Computed properties of WMoRu2 (Pmmm)

This crystal was modelled from WMoRh2 (Pmmm) by replacing Rh by Ru.

How was it computed?
r2SCAN: meta-GGA DFT (our DFT code), gave the structure
PBEsol: plane-wave DFT (our DFT code), relaxed for itself

Computing times, on virtual CPUs of a shared AMD EPYC server
Method | k-points | One run
r2SCAN (our DFT code) | 14×10×7 | 38 s on 1 CPU
PBEsol (our DFT code) | 14×10×7 | 36 s on 1 CPU
LAK (VASP) | 14×10×7 | not given
HSE06 (our DFT code) | 11×8×6 | 39 s on 4 CPUs
HISS (our DFT code) | 11×8×6 | 33 s on 4 CPUs
One run is the wall time to compute the 4-atom cell from scratch, at fixed geometry with those k-points, plus any analysis of its bands, orbitals and charges, which differs between methods.

The plasma energy is the unscreened one, from the bands' slopes on the Fermi surface, which was sampled on a fine grid of its own, and not on the k-mesh. It is not the plasmon's energy, which is shifted by transitions between bands. Among metals that have been measured, Drude fits to optical data mostly come within 10% of such values for simple and noble metals. They are up to about 40% lower for transition metals and their compounds, and lower still for strongly correlated ones. The mean over directions is a root mean square. Spin-orbit coupling can matter with W: in tests on metals with 5d elements, it lowered the plasma energy by 5% typically and 17% at most. The resistivity is only the part that phonons cause in a perfect, ordered crystal, by the Boltzmann equation with harmonic phonons and no thermal expansion. In tests, half of 74 compounds measured 1.1 to 2 times r2SCAN's value, or 1.2 to 2.1 times PBEsol's, in part from their defects. A quarter measured more, carbides often several times as much, and a few about a third less than was computed. Spin-orbit coupling is left out, and can matter with W: in tests with Ta, W, Re, Ir and Pt, leaving it out put the resistivity 4 to 36% low. The mean over directions is the inverse of the mean conductivity, and is near a polycrystal's value.

Where are the atoms?
{"space_group": "Pmmm (No. 47)", "abc_angstrom": [2.776, 3.802, 5.555], "angles": [90, 90, 90], "sites": [["Mo", "1c", 0, 0, 0.5], ["Ru", "2t", 0.5, 0.5, 0.2499], ["W", "1a", 0, 0, 0]]}

What is known of its stability?
At 0 K, PBEsol finds no imaginary vibration in a supercell of 160 atoms. In r2SCAN it is unstable against its elements.

What does the calculation predict?
Formation energy (eV/atom): r2SCAN gives 0.082, PBEsol gives 0.062
Volume per atom (Å³): r2SCAN gives 14.66, PBEsol gives 14.45
Resistivity from phonons at 300 K (mean over directions), in μΩ cm: PBEsol gives 13.6
Drude plasma energy (mean over directions), in eV: r2SCAN gives 8.70, PBEsol gives 8.69

It has no band gap in r2SCAN, and the states at the Fermi level are mainly Ru d and Mo d. It has none in HSE06 or HISS either.